Relaxed structures: In3Ga4BSb8

A uniaxial stress strained In3Ga4BSb8 along [11-20]. Positive strain is tensile. Indices refer to the conventional cell of the ordered crystal (P3m1). The atoms and the rest of the lattice relaxed, so that the only stress is the imposed one.

In3Ga4BSb8 (P3m1), -2.4% uniaxial strain along [11-20], relaxed in r2SCAN (VASP):
{"group": "Cm", "cell": {"a": 7.617, "b": 4.256, "c": 29.107, "beta": 90.07}, "sites": [["B", "2a", 0.4954, 0.5, 0.6296], ["Ga", "2a", 0.0017, 0, 0.1209], ["Ga", "2a", 0.3291, 0, 0.7405], ["Ga", "2a", 0.3342, 0, 0.9985], ["Ga", "2a", 0.3354, 0, 0.5144], ["In", "2a", 0.0019, 0, 0.3868], ["In", "2a", 0.334, 0, 0.2512], ["In", "2a", 0.4992, 0.5, 0.8706], ["Sb", "2a", 0.004, 0, 0.9676], ["Sb", "2a", 0.0053, 0, 0.4837], ["Sb", "2a", 0.0055, 0, 0.2119], ["Sb", "2a", 0.3276, 0, 0.8314], ["Sb", "2a", 0.3301, 0, 0.3474], ["Sb", "2a", 0.3315, 0, 0.0901], ["Sb", "2a", 0.3329, 0, 0.606], ["Sb", "2a", 0.4991, 0.5, 0.7093]]}

In3Ga4BSb8 (P3m1), -2.4% uniaxial strain along [11-20], relaxed in PBEsol (GPAW):
{"group": "Cm", "cell": {"a": 7.566, "b": 4.225, "c": 28.934, "beta": 90.05}, "sites": [["B", "2a", 0.4969, 0.5, 0.6292], ["Ga", "2a", 0.0004, 0, 0.121], ["Ga", "2a", 0.3295, 0, 0.7399], ["Ga", "2a", 0.3334, 0, 0.9983], ["Ga", "2a", 0.3354, 0, 0.5148], ["In", "2a", 0.0016, 0, 0.3873], ["In", "2a", 0.334, 0, 0.2517], ["In", "2a", 0.4999, 0.5, 0.8706], ["Sb", "2a", 0.0036, 0, 0.9673], ["Sb", "2a", 0.0055, 0, 0.2122], ["Sb", "2a", 0.0056, 0, 0.4838], ["Sb", "2a", 0.3277, 0, 0.8311], ["Sb", "2a", 0.3298, 0, 0.3477], ["Sb", "2a", 0.33, 0, 0.09], ["Sb", "2a", 0.3334, 0, 0.6066], ["Sb", "2a", 0.4999, 0.5, 0.7086]]}

In3Ga4BSb8 (P3m1), -1.2% uniaxial strain along [11-20], relaxed in r2SCAN (VASP):
{"group": "Cm", "cell": {"a": 7.586, "b": 4.308, "c": 29.063, "beta": 90.05}, "sites": [["B", "2a", 0.4981, 0.5, 0.6296], ["Ga", "2a", 0.0008, 0, 0.1209], ["Ga", "2a", 0.3328, 0, 0.7404], ["Ga", "2a", 0.3336, 0, 0.5142], ["Ga", "2a", 0.3337, 0, 0.9984], ["In", "2a", 0.0008, 0, 0.3866], ["In", "2a", 0.3327, 0, 0.251], ["In", "2a", 0.4999, 0.5, 0.8705], ["Sb", "2a", 0.0009, 0, 0.7094], ["Sb", "2a", 0.0019, 0, 0.9677], ["Sb", "2a", 0.0019, 0, 0.4837], ["Sb", "2a", 0.0019, 0, 0.2121], ["Sb", "2a", 0.3307, 0, 0.8316], ["Sb", "2a", 0.3313, 0, 0.3475], ["Sb", "2a", 0.3323, 0, 0.0902], ["Sb", "2a", 0.3333, 0, 0.606]]}

In3Ga4BSb8 (P3m1), -1.2% uniaxial strain along [11-20], relaxed in PBEsol (GPAW):
{"group": "Cm", "cell": {"a": 7.532, "b": 4.277, "c": 28.884, "beta": 90.03}, "sites": [["B", "2a", 0.4984, 0.5, 0.6292], ["Ga", "2a", 0.3315, 0, 0.74], ["Ga", "2a", 0.3335, 0, 0.9981], ["Ga", "2a", 0.3346, 0, 0.5147], ["Ga", "2a", 0.5, 0.5, 0.1209], ["In", "2a", 0.0005, 0, 0.3872], ["In", "2a", 0.3338, 0, 0.2515], ["In", "2a", 0.4999, 0.5, 0.8704], ["Sb", "2a", 0.0019, 0, 0.9673], ["Sb", "2a", 0.0028, 0, 0.2124], ["Sb", "2a", 0.0029, 0, 0.4839], ["Sb", "2a", 0.3305, 0, 0.8313], ["Sb", "2a", 0.3313, 0, 0.3478], ["Sb", "2a", 0.3315, 0, 0.0901], ["Sb", "2a", 0.3336, 0, 0.6067], ["Sb", "2a", 0.5, 0.5, 0.7088]]}

In3Ga4BSb8 (P3m1), +1.2% uniaxial strain along [11-20], relaxed in r2SCAN (VASP):
{"group": "Cm", "cell": {"a": 7.518, "b": 4.413, "c": 28.979, "beta": 90.04}, "sites": [["B", "2a", 0.4983, 0.5, 0.6296], ["Ga", "2a", 0.0003, 0, 0.1208], ["Ga", "2a", 0.166, 0.5, 0.7404], ["Ga", "2a", 0.1671, 0.5, 0.9983], ["Ga", "2a", 0.1675, 0.5, 0.5139], ["In", "2a", 0.0002, 0, 0.8703], ["In", "2a", 0.0003, 0, 0.3862], ["In", "2a", 0.1659, 0.5, 0.2508], ["Sb", "2a", 0.0009, 0, 0.7097], ["Sb", "2a", 0.0019, 0, 0.2124], ["Sb", "2a", 0.002, 0, 0.9679], ["Sb", "2a", 0.0025, 0, 0.4836], ["Sb", "2a", 0.1641, 0.5, 0.3477], ["Sb", "2a", 0.1644, 0.5, 0.832], ["Sb", "2a", 0.1652, 0.5, 0.0905], ["Sb", "2a", 0.1667, 0.5, 0.606]]}

In3Ga4BSb8 (P3m1), +1.2% uniaxial strain along [11-20], relaxed in PBEsol (GPAW):
{"group": "Cm", "cell": {"a": 7.464, "b": 4.381, "c": 28.784, "beta": 90.03}, "sites": [["B", "2a", 0.4987, 0.5, 0.6292], ["Ga", "2a", 0.1642, 0.5, 0.7399], ["Ga", "2a", 0.1672, 0.5, 0.9979], ["Ga", "2a", 0.168, 0.5, 0.5142], ["Ga", "2a", 0.5, 0.5, 0.1208], ["In", "2a", 0.0003, 0, 0.3867], ["In", "2a", 0.1671, 0.5, 0.2512], ["In", "2a", 0.4999, 0.5, 0.8702], ["Sb", "2a", 0.0023, 0, 0.9676], ["Sb", "2a", 0.0028, 0, 0.2127], ["Sb", "2a", 0.0031, 0, 0.4839], ["Sb", "2a", 0.1638, 0.5, 0.8317], ["Sb", "2a", 0.1644, 0.5, 0.348], ["Sb", "2a", 0.1649, 0.5, 0.0903], ["Sb", "2a", 0.1672, 0.5, 0.6066], ["Sb", "2a", 0.4995, 0.5, 0.7091]]}

In3Ga4BSb8 (P3m1), +2.4% uniaxial strain along [11-20], relaxed in r2SCAN (VASP):
{"group": "Cm", "cell": {"a": 7.487, "b": 4.465, "c": 28.943, "beta": 90.04}, "sites": [["B", "2a", 0.4959, 0.5, 0.6296], ["Ga", "2a", 0.0009, 0, 0.1208], ["Ga", "2a", 0.1618, 0.5, 0.7404], ["Ga", "2a", 0.1678, 0.5, 0.9982], ["Ga", "2a", 0.1688, 0.5, 0.5137], ["In", "2a", 0.0008, 0, 0.386], ["In", "2a", 0.0015, 0, 0.8702], ["In", "2a", 0.1667, 0.5, 0.2507], ["Sb", "2a", 0.0044, 0, 0.9681], ["Sb", "2a", 0.005, 0, 0.2126], ["Sb", "2a", 0.0054, 0, 0.4837], ["Sb", "2a", 0.1622, 0.5, 0.3478], ["Sb", "2a", 0.1629, 0.5, 0.8321], ["Sb", "2a", 0.1641, 0.5, 0.0906], ["Sb", "2a", 0.1664, 0.5, 0.606], ["Sb", "2a", 0.4986, 0.5, 0.7098]]}

In3Ga4BSb8 (P3m1), +2.4% uniaxial strain along [11-20], relaxed in PBEsol (GPAW):
{"group": "Cm", "cell": {"a": 7.43, "b": 4.433, "c": 28.732, "beta": 90.06}, "sites": [["B", "2a", 0.4976, 0.5, 0.6291], ["Ga", "2a", 0.162, 0.5, 0.7398], ["Ga", "2a", 0.1674, 0.5, 0.9979], ["Ga", "2a", 0.1695, 0.5, 0.514], ["Ga", "2a", 0.4996, 0.5, 0.1207], ["In", "2a", 0.0004, 0, 0.8702], ["In", "2a", 0.0005, 0, 0.3865], ["In", "2a", 0.1673, 0.5, 0.2511], ["Sb", "2a", 0.0042, 0, 0.9678], ["Sb", "2a", 0.0054, 0, 0.2129], ["Sb", "2a", 0.0063, 0, 0.4839], ["Sb", "2a", 0.1615, 0.5, 0.8318], ["Sb", "2a", 0.1619, 0.5, 0.3481], ["Sb", "2a", 0.1626, 0.5, 0.0905], ["Sb", "2a", 0.1677, 0.5, 0.6067], ["Sb", "2a", 0.4992, 0.5, 0.7092]]}

In3Ga4BSb8 (P3m1), +2.4% uniaxial strain along [11-20], other dimensions held, relaxed in r2SCAN (VASP):
{"group": "Cm", "cell": {"a": 7.552, "b": 4.465, "c": 29.021, "beta": 90.0}, "sites": [["B", "2a", 0.4973, 0.5, 0.6297], ["Ga", "2a", 0.1639, 0.5, 0.7403], ["Ga", "2a", 0.1668, 0.5, 0.9982], ["Ga", "2a", 0.1685, 0.5, 0.5136], ["Ga", "2a", 0.4996, 0.5, 0.1208], ["In", "2a", 0.001, 0, 0.3859], ["In", "2a", 0.0011, 0, 0.8701], ["In", "2a", 0.1664, 0.5, 0.2506], ["Sb", "2a", 0.0025, 0, 0.9681], ["Sb", "2a", 0.0033, 0, 0.2127], ["Sb", "2a", 0.0041, 0, 0.4836], ["Sb", "2a", 0.1639, 0.5, 0.3478], ["Sb", "2a", 0.164, 0.5, 0.0906], ["Sb", "2a", 0.1641, 0.5, 0.8321], ["Sb", "2a", 0.1673, 0.5, 0.6059], ["Sb", "2a", 0.4996, 0.5, 0.7098]]}

In3Ga4BSb8 (P3m1), +2.4% uniaxial strain along [11-20], other dimensions held, relaxed in PBEsol (GPAW):
{"group": "Cm", "cell": {"a": 7.498, "b": 4.433, "c": 28.839, "beta": 90.0}, "sites": [["B", "2a", 0.4978, 0.5, 0.6293], ["Ga", "2a", 0.0001, 0, 0.1206], ["Ga", "2a", 0.1624, 0.5, 0.74], ["Ga", "2a", 0.1674, 0.5, 0.9979], ["Ga", "2a", 0.169, 0.5, 0.5139], ["In", "2a", 0.0002, 0, 0.8702], ["In", "2a", 0.0008, 0, 0.3863], ["In", "2a", 0.1669, 0.5, 0.2509], ["Sb", "2a", 0.0032, 0, 0.9679], ["Sb", "2a", 0.0037, 0, 0.2128], ["Sb", "2a", 0.0047, 0, 0.4838], ["Sb", "2a", 0.1629, 0.5, 0.832], ["Sb", "2a", 0.1639, 0.5, 0.348], ["Sb", "2a", 0.1643, 0.5, 0.0906], ["Sb", "2a", 0.1677, 0.5, 0.6066], ["Sb", "2a", 0.4985, 0.5, 0.7092]]}
